Relaxed structures: PtSn2

Biaxial strain was applied to PtSn2 in the (110) plane. Positive strain is tensile. The atoms and the rest of the lattice relaxed, so that the only stress is the imposed one.

PtSn2 (Fm-3m), -2.4% biaxial strain in the (110) plane, relaxed in r2SCAN (our DFT code):
{"group": "Immm", "cell": {"a": 4.475, "b": 4.722, "c": 6.329}, "sites": [["Pt", "2a", 0, 0, 0], ["Sn", "4j", 0, 0.5, 0.2447]]}

PtSn2 (Fm-3m), -2.4% biaxial strain in the (110) plane, relaxed in PBEsol (our DFT code):
{"group": "Immm", "cell": {"a": 4.457, "b": 4.7, "c": 6.303}, "sites": [["Pt", "2a", 0, 0, 0], ["Sn", "4j", 0, 0.5, 0.2447]]}

PtSn2 (Fm-3m), -2.4% biaxial strain in the (110) plane, relaxed in OFR2 (VASP):
{"group": "Immm", "cell": {"a": 4.454, "b": 4.702, "c": 6.299}, "sites": [["Pt", "2a", 0, 0, 0], ["Sn", "4j", 0, 0.5, 0.2445]]}

PtSn2 (Fm-3m), -2.4% biaxial strain in the (110) plane, relaxed in HSE06 (our DFT code):
{"group": "Immm", "cell": {"a": 4.464, "b": 4.701, "c": 6.312}, "sites": [["Pt", "2a", 0, 0, 0], ["Sn", "4j", 0, 0.5, 0.2455]]}

PtSn2 (Fm-3m), -2.4% biaxial strain in the (110) plane, relaxed in optB88-vdW (CP2K):
{"group": "Immm", "cell": {"a": 4.583, "b": 4.838, "c": 6.481}, "sites": [["Pt", "2a", 0, 0, 0], ["Sn", "4j", 0, 0.5, 0.2452]]}

PtSn2 (Fm-3m), -1.2% biaxial strain in the (110) plane, relaxed in r2SCAN (our DFT code):
{"group": "Immm", "cell": {"a": 4.53, "b": 4.655, "c": 6.406}, "sites": [["Pt", "2a", 0, 0, 0], ["Sn", "4j", 0, 0.5, 0.2473]]}

PtSn2 (Fm-3m), -1.2% biaxial strain in the (110) plane, relaxed in PBEsol (our DFT code):
{"group": "Immm", "cell": {"a": 4.512, "b": 4.633, "c": 6.38}, "sites": [["Pt", "2a", 0, 0, 0], ["Sn", "4j", 0, 0.5, 0.2475]]}

PtSn2 (Fm-3m), -1.2% biaxial strain in the (110) plane, relaxed in OFR2 (VASP):
{"group": "Immm", "cell": {"a": 4.509, "b": 4.631, "c": 6.377}, "sites": [["Pt", "2a", 0, 0, 0], ["Sn", "4j", 0, 0.5, 0.2473]]}

PtSn2 (Fm-3m), -1.2% biaxial strain in the (110) plane, relaxed in HSE06 (our DFT code):
{"group": "Immm", "cell": {"a": 4.518, "b": 4.639, "c": 6.39}, "sites": [["Pt", "2a", 0, 0, 0], ["Sn", "4j", 0, 0.5, 0.2478]]}

PtSn2 (Fm-3m), -1.2% biaxial strain in the (110) plane, relaxed in optB88-vdW (CP2K):
{"group": "Immm", "cell": {"a": 4.639, "b": 4.762, "c": 6.561}, "sites": [["Pt", "2a", 0, 0, 0], ["Sn", "4j", 0, 0.5, 0.2479]]}

PtSn2 (Fm-3m), +1.2% biaxial strain in the (110) plane, relaxed in r2SCAN (our DFT code):
{"group": "Immm", "cell": {"a": 4.522, "b": 4.64, "c": 6.562}, "sites": [["Pt", "2a", 0, 0, 0], ["Sn", "4j", 0, 0.5, 0.2478]]}

PtSn2 (Fm-3m), +1.2% biaxial strain in the (110) plane, relaxed in PBEsol (our DFT code):
{"group": "Immm", "cell": {"a": 4.505, "b": 4.621, "c": 6.535}, "sites": [["Pt", "2a", 0, 0, 0], ["Sn", "4j", 0, 0.5, 0.248]]}

PtSn2 (Fm-3m), +1.2% biaxial strain in the (110) plane, relaxed in OFR2 (VASP):
{"group": "Immm", "cell": {"a": 4.499, "b": 4.618, "c": 6.531}, "sites": [["Pt", "2a", 0, 0, 0], ["Sn", "4j", 0, 0.5, 0.2478]]}

PtSn2 (Fm-3m), +1.2% biaxial strain in the (110) plane, relaxed in HSE06 (our DFT code):
{"group": "Immm", "cell": {"a": 4.517, "b": 4.628, "c": 6.545}, "sites": [["Pt", "2a", 0, 0, 0], ["Sn", "4j", 0, 0.5, 0.2484]]}

PtSn2 (Fm-3m), +1.2% biaxial strain in the (110) plane, relaxed in optB88-vdW (CP2K):
{"group": "Immm", "cell": {"a": 4.634, "b": 4.752, "c": 6.72}, "sites": [["Pt", "2a", 0, 0, 0], ["Sn", "4j", 0, 0.5, 0.248]]}

PtSn2 (Fm-3m), +2.4% biaxial strain in the (110) plane, relaxed in r2SCAN (our DFT code):
{"group": "Immm", "cell": {"a": 4.464, "b": 4.695, "c": 6.64}, "sites": [["Pt", "2a", 0, 0, 0], ["Sn", "4j", 0, 0.5, 0.2459]]}

PtSn2 (Fm-3m), +2.4% biaxial strain in the (110) plane, relaxed in PBEsol (our DFT code):
{"group": "Immm", "cell": {"a": 4.445, "b": 4.676, "c": 6.613}, "sites": [["Pt", "2a", 0, 0, 0], ["Sn", "4j", 0, 0.5, 0.2459]]}

PtSn2 (Fm-3m), +2.4% biaxial strain in the (110) plane, relaxed in OFR2 (VASP):
{"group": "Immm", "cell": {"a": 4.437, "b": 4.673, "c": 6.609}, "sites": [["Pt", "2a", 0, 0, 0], ["Sn", "4j", 0, 0.5, 0.2455]]}

PtSn2 (Fm-3m), +2.4% biaxial strain in the (110) plane, relaxed in HSE06 (our DFT code):
{"group": "Immm", "cell": {"a": 4.467, "b": 4.683, "c": 6.623}, "sites": [["Pt", "2a", 0, 0, 0], ["Sn", "4j", 0, 0.5, 0.2471]]}

PtSn2 (Fm-3m), +2.4% biaxial strain in the (110) plane, relaxed in optB88-vdW (CP2K):
{"group": "Immm", "cell": {"a": 4.572, "b": 4.808, "c": 6.8}, "sites": [["Pt", "2a", 0, 0, 0], ["Sn", "4j", 0, 0.5, 0.2459]]}

PtSn2 (Fm-3m), +2.4% biaxial strain in the (110) plane, other dimensions held, relaxed in r2SCAN (our DFT code):
{"group": "Immm", "cell": {"a": 4.585, "b": 4.695, "c": 6.64}, "sites": [["Pt", "2a", 0, 0, 0], ["Sn", "4j", 0, 0.5, 0.2485]]}

PtSn2 (Fm-3m), +2.4% biaxial strain in the (110) plane, other dimensions held, relaxed in PBEsol (our DFT code):
{"group": "Immm", "cell": {"a": 4.566, "b": 4.676, "c": 6.613}, "sites": [["Pt", "2a", 0, 0, 0], ["Sn", "4j", 0, 0.5, 0.2484]]}

PtSn2 (Fm-3m), +2.4% biaxial strain in the (110) plane, other dimensions held, relaxed in OFR2 (VASP):
{"group": "Immm", "cell": {"a": 4.564, "b": 4.673, "c": 6.609}, "sites": [["Pt", "2a", 0, 0, 0], ["Sn", "4j", 0, 0.5, 0.2483]]}

PtSn2 (Fm-3m), +2.4% biaxial strain in the (110) plane, other dimensions held, relaxed in HSE06 (our DFT code):
{"group": "Immm", "cell": {"a": 4.573, "b": 4.683, "c": 6.623}, "sites": [["Pt", "2a", 0, 0, 0], ["Sn", "4j", 0, 0.5, 0.2488]]}

PtSn2 (Fm-3m), +2.4% biaxial strain in the (110) plane, other dimensions held, relaxed in optB88-vdW (CP2K):
{"group": "Immm", "cell": {"a": 4.696, "b": 4.808, "c": 6.8}, "sites": [["Pt", "2a", 0, 0, 0], ["Sn", "4j", 0, 0.5, 0.2482]]}
